Relaxed structures: Ti4Nb2C3N3

In Ti4Nb2C3N3, a fraction x of the Nb atoms was replaced by Ru. Every composition used one cell of 12 atoms with 2 of these sites, and the atoms and the lattice relaxed.

Ti4Nb2C3N3 (Pm), relaxed in PBE (VASP):
{"group": "Pm", "cell": {"a": 5.348, "b": 3.076, "c": 7.573, "beta": 90.13}, "sites": [["C", "1a", 0.9983, 0, 0.5018], ["C", "1b", 0.1652, 0.5, 0.1773], ["C", "1b", 0.5022, 0.5, 0.5015], ["N", "1a", 0.3353, 0, 0.822], ["N", "1a", 0.6671, 0, 0.1713], ["N", "1b", 0.8317, 0.5, 0.8268], ["Nb", "1a", 0.0105, 0, 0.0034], ["Nb", "1b", 0.4872, 0.5, 0.0015], ["Ti", "1a", 0.3318, 0, 0.336], ["Ti", "1a", 0.6663, 0, 0.6597], ["Ti", "1b", 0.1679, 0.5, 0.6627], ["Ti", "1b", 0.8366, 0.5, 0.3359]]}

Ti4Nb2C3N3 (Pm), relaxed in LAK (VASP):
{"group": "Pm", "cell": {"a": 5.378, "b": 3.093, "c": 7.643, "beta": 90.21}, "sites": [["C", "1a", 0.9977, 0, 0.5021], ["C", "1b", 0.1642, 0.5, 0.1797], ["C", "1b", 0.5028, 0.5, 0.5017], ["N", "1a", 0.3367, 0, 0.8183], ["N", "1a", 0.6671, 0, 0.1718], ["N", "1b", 0.8318, 0.5, 0.8256], ["Nb", "1a", 0.0154, 0, 0.005], ["Nb", "1b", 0.481, 0.5, 0.0022], ["Ti", "1a", 0.3326, 0, 0.3368], ["Ti", "1a", 0.6662, 0, 0.6591], ["Ti", "1b", 0.1667, 0.5, 0.6621], ["Ti", "1b", 0.8377, 0.5, 0.3356]]}

Ti4NbRuC3N3 (Pm), relaxed in PBE (VASP):
{"group": "Pm", "cell": {"a": 5.262, "b": 3.069, "c": 7.605, "beta": 90.06}, "sites": [["C", "1a", 0.9928, 0, 0.4993], ["C", "1b", 0.1634, 0.5, 0.176], ["C", "1b", 0.4967, 0.5, 0.5002], ["N", "1a", 0.3258, 0, 0.8216], ["N", "1a", 0.6773, 0, 0.1616], ["N", "1b", 0.8235, 0.5, 0.8248], ["Nb", "1b", 0.4884, 0.5, 0.9945], ["Ru", "1a", 0.0499, 0, 0.0205], ["Ti", "1a", 0.3237, 0, 0.3416], ["Ti", "1a", 0.6706, 0, 0.659], ["Ti", "1b", 0.1611, 0.5, 0.6666], ["Ti", "1b", 0.8267, 0.5, 0.3344]]}

Ti4NbRuC3N3 (Pm), relaxed in LAK (VASP):
{"group": "Pm", "cell": {"a": 5.294, "b": 3.089, "c": 7.661, "beta": 90.08}, "sites": [["C", "1a", 0.9933, 0, 0.4993], ["C", "1b", 0.1646, 0.5, 0.1763], ["C", "1b", 0.4969, 0.5, 0.5004], ["N", "1a", 0.3276, 0, 0.8205], ["N", "1a", 0.6736, 0, 0.1651], ["N", "1b", 0.8223, 0.5, 0.8224], ["Nb", "1b", 0.4854, 0.5, 0.9965], ["Ru", "1a", 0.0503, 0, 0.0193], ["Ti", "1a", 0.3256, 0, 0.3413], ["Ti", "1a", 0.6719, 0, 0.6595], ["Ti", "1b", 0.1615, 0.5, 0.6647], ["Ti", "1b", 0.8272, 0.5, 0.3348]]}

Ti4Ru2C3N3 (Pm), relaxed in PBE (VASP):
{"group": "Pm", "cell": {"a": 5.352, "b": 3.079, "c": 7.345, "beta": 90.47}, "sites": [["C", "1a", 0.0025, 0, 0.4978], ["C", "1b", 0.1649, 0.5, 0.1486], ["C", "1b", 0.5016, 0.5, 0.4966], ["N", "1a", 0.3342, 0, 0.8223], ["N", "1a", 0.6576, 0, 0.1614], ["N", "1b", 0.8418, 0.5, 0.8126], ["Ru", "1a", 0.9868, 0, 0.0419], ["Ru", "1b", 0.4934, 0.5, 0.0045], ["Ti", "1a", 0.3368, 0, 0.3298], ["Ti", "1a", 0.6733, 0, 0.6799], ["Ti", "1b", 0.1711, 0.5, 0.6713], ["Ti", "1b", 0.8359, 0.5, 0.3332]]}
